Relaxed structures: CoNiSi4

In CoNiSi4, every Ni atom was replaced by Ir or Pt. Each began in the structure of CoNiSi4, and the atoms and the lattice relaxed within its symmetry.

CoPtSi4 (P4/mmm), relaxed in PBE (VASP):
{"group": "P4/mmm", "cell": {"a": 3.86, "c": 5.825}, "sites": [["Co", "1d", 0.5, 0.5, 0.5], ["Pt", "1a", 0, 0, 0], ["Si", "4i", 0, 0.5, 0.2739]]}

CoIrSi4 (P4/mmm), held on the lattice of CoNiSi4, relaxed in PBE (VASP):
{"group": "P4/mmm", "cell": {"a": 3.801, "c": 5.391}, "sites": [["Co", "1d", 0.5, 0.5, 0.5], ["Ir", "1a", 0, 0, 0], ["Si", "4i", 0, 0.5, 0.2707]]}
